Relaxed structures: Cs2Bi2O5

A uniaxial stress strained Cs2Bi2O5 along [100]. Positive strain is tensile. Indices refer to the conventional cell of the ordered crystal (P1). The atoms and the rest of the lattice relaxed, so that the only stress is the imposed one.

Cs2Bi2O5 (P1), relaxed in BEEF-vdW (VASP):
9
Lattice="-6.0118 -0.0046 0.0163 -3.1007 0.4363 6.1286 -2.5478 6.2928 1.9593" pbc="T T T"
O -5.557 4.559 1.826
Cs -2.997 1.916 2.304
Bi -5.779 4.068 4.433
O -4.006 5.59 4.603
O -7.673 2.934 5.262
O -6.997 5.646 5.262
Bi -8.79 4.56 5.97
O -4.562 3.304 6.086
Cs -5.734 6.619 8.034

Cs2Bi2O5 (P1), -0.75% uniaxial strain along [100], relaxed in PBEsol (our DFT code) (doubtful):
9
Lattice="-5.846 0.0172 -0.0078 -2.9925 0.5325 5.996 -2.4928 6.1579 2.0103" pbc="T T T"
O -5.45 4.329 1.888
Cs -2.874 1.98 2.337
Bi -5.612 4.089 4.345
O -3.893 5.591 4.584
O -7.459 2.96 5.125
O -6.789 5.636 5.245
Bi -8.543 4.548 5.887
O -4.425 3.259 5.955
Cs -5.585 6.596 7.933

Cs2Bi2O5 (P1), -0.75% uniaxial strain along [100], relaxed in BEEF-vdW (VASP):
9
Lattice="-5.9649 0.0137 0.0117 -3.0735 0.5087 6.1869 -2.546 6.3329 2.0416" pbc="T T T"
O -5.549 4.489 1.887
Cs -2.95 1.997 2.375
Bi -5.747 4.175 4.506
O -3.972 5.689 4.708
O -7.63 3.033 5.301
O -6.938 5.741 5.406
O -4.546 3.357 6.133
Bi -8.732 4.645 6.067
Cs -5.716 6.75 8.17

Cs2Bi2O5 (P1), -0.75% uniaxial strain along [100], relaxed in r2SCAN (our DFT code) (doubtful: this method may have relaxed the cell to another structure than the given one):
9
Lattice="-5.875 -0.0278 0.0132 -3.026 0.1502 5.7063 -2.4635 6.155 1.548" pbc="T T T"
O -5.434 4.892 1.542
Cs -2.945 1.555 1.94
Bi -5.608 3.7 3.887
O -3.911 5.194 4.017
O -6.844 5.262 4.566
O -7.449 2.625 4.914
Bi -8.567 4.262 5.414
O -4.45 3.119 5.647
Cs -5.527 6.195 7.208

Cs2Bi2O5 (P1), -1.5% uniaxial strain along [100], relaxed in PBEsol (our DFT code) (doubtful):
9
Lattice="-5.8019 0.0192 -0.0065 -2.9712 0.5491 6.0311 -2.4767 6.1692 2.0378" pbc="T T T"
O -5.416 4.329 1.904
Cs -2.846 1.994 2.362
Bi -5.572 4.108 4.378
O -3.859 5.609 4.619
O -7.409 2.98 5.162
O -6.73 5.655 5.298
Bi -8.481 4.569 5.938
O -4.405 3.278 5.995
Cs -5.551 6.625 7.993

Cs2Bi2O5 (P1), -1.5% uniaxial strain along [100], relaxed in BEEF-vdW (VASP):
9
Lattice="-5.9199 0.0154 0.0139 -3.053 0.5286 6.2274 -2.5298 6.3434 2.0748" pbc="T T T"
O -5.511 4.487 1.905
Cs -2.923 2.013 2.406
Bi -5.708 4.195 4.548
O -3.939 5.708 4.751
O -7.581 3.054 5.345
O -6.879 5.762 5.466
Bi -8.67 4.669 6.125
O -4.526 3.378 6.182
Cs -5.684 6.781 8.241

Cs2Bi2O5 (P1), -1.5% uniaxial strain along [100], relaxed in r2SCAN (our DFT code) (doubtful: this method may have relaxed the cell to another structure than the given one):
9
Lattice="-5.8306 -0.032 0.0179 -3.008 0.1671 5.7459 -2.4415 6.1633 1.5822" pbc="T T T"
O -5.384 4.885 1.564
Cs -2.925 1.569 1.97
Bi -5.566 3.709 3.933
O -3.881 5.209 4.061
O -6.788 5.278 4.618
O -7.396 2.638 4.962
Bi -8.503 4.279 5.473
O -4.426 3.139 5.701
Cs -5.489 6.22 7.279

Cs2Bi2O5 (P1), -2.25% uniaxial strain along [100], relaxed in PBEsol (our DFT code) (doubtful):
9
Lattice="-5.7577 0.0222 -0.0068 -2.9484 0.5681 6.0662 -2.4614 6.1824 2.0667" pbc="T T T"
O -5.385 4.327 1.921
Cs -2.815 2.011 2.39
Bi -5.533 4.132 4.411
O -3.823 5.632 4.657
O -7.36 3.004 5.195
O -6.67 5.678 5.354
O -4.386 3.299 6.033
Bi -8.419 4.593 5.988
Cs -5.516 6.659 8.054

Cs2Bi2O5 (P1), -2.25% uniaxial strain along [100], relaxed in BEEF-vdW (VASP):
9
Lattice="-5.8748 0.0179 0.0149 -3.0313 0.5516 6.2684 -2.514 6.3569 2.1105" pbc="T T T"
O -5.476 4.484 1.925
Cs -2.894 2.033 2.438
Bi -5.668 4.221 4.591
O -3.905 5.733 4.797
O -7.531 3.081 5.388
O -6.82 5.788 5.531
O -4.505 3.402 6.23
Bi -8.607 4.696 6.184
Cs -5.65 6.82 8.315

Cs2Bi2O5 (P1), -2.25% uniaxial strain along [100], relaxed in r2SCAN (our DFT code) (doubtful: this method may have relaxed the cell to another structure than the given one):
9
Lattice="-5.7862 -0.0384 0.0239 -2.9914 0.1889 5.7901 -2.4174 6.1736 1.624" pbc="T T T"
O -5.332 4.876 1.59
Cs -2.903 1.587 2.006
Bi -5.525 3.721 3.988
O -3.849 5.227 4.11
O -6.731 5.298 4.68
O -7.342 2.654 5.018
Bi -8.438 4.3 5.542
O -4.401 3.163 5.763
Cs -5.453 6.253 7.362

Cs2Bi2O5 (P1), -2.25% uniaxial strain along [100], other dimensions held, relaxed in PBEsol (our DFT code) (doubtful):
9
Lattice="-5.7583 -0.0006 0.0004 -2.9548 0.4635 5.9325 -2.4393 6.1226 1.9307" pbc="T T T"
O -5.311 4.521 1.812
Cs -2.892 1.869 2.257
Bi -5.512 3.937 4.251
O -3.847 5.475 4.454
O -6.691 5.524 5.04
O -7.33 2.849 5.153
Bi -8.406 4.481 5.806
O -4.362 3.239 5.961
Cs -5.463 6.46 7.791

Cs2Bi2O5 (P1), -2.25% uniaxial strain along [100], other dimensions held, relaxed in BEEF-vdW (VASP):
9
Lattice="-5.8754 0.0079 0.0105 -3.026 0.4771 6.1444 -2.5014 6.313 1.9972" pbc="T T T"
O -5.445 4.564 1.855
Cs -2.929 1.949 2.345
Bi -5.65 4.104 4.438
O -3.913 5.64 4.634
O -7.512 2.981 5.278
O -6.826 5.693 5.3
Bi -8.595 4.616 6.013
O -4.483 3.343 6.119
Cs -5.605 6.684 8.083

Cs2Bi2O5 (P1), -2.25% uniaxial strain along [100], other dimensions held, relaxed in r2SCAN (our DFT code) (doubtful: this method may have relaxed the cell to another structure than the given one):
9
Lattice="-5.7869 -0.0236 0.0086 -2.9761 0.1318 5.6713 -2.4298 6.1413 1.5154" pbc="T T T"
O -5.355 4.907 1.527
Cs -2.897 1.541 1.935
Bi -5.521 3.668 3.82
O -3.851 5.17 3.972
O -6.736 5.238 4.507
O -7.335 2.598 4.865
Bi -8.436 4.243 5.372
O -4.395 3.098 5.606
Cs -5.442 6.178 7.142
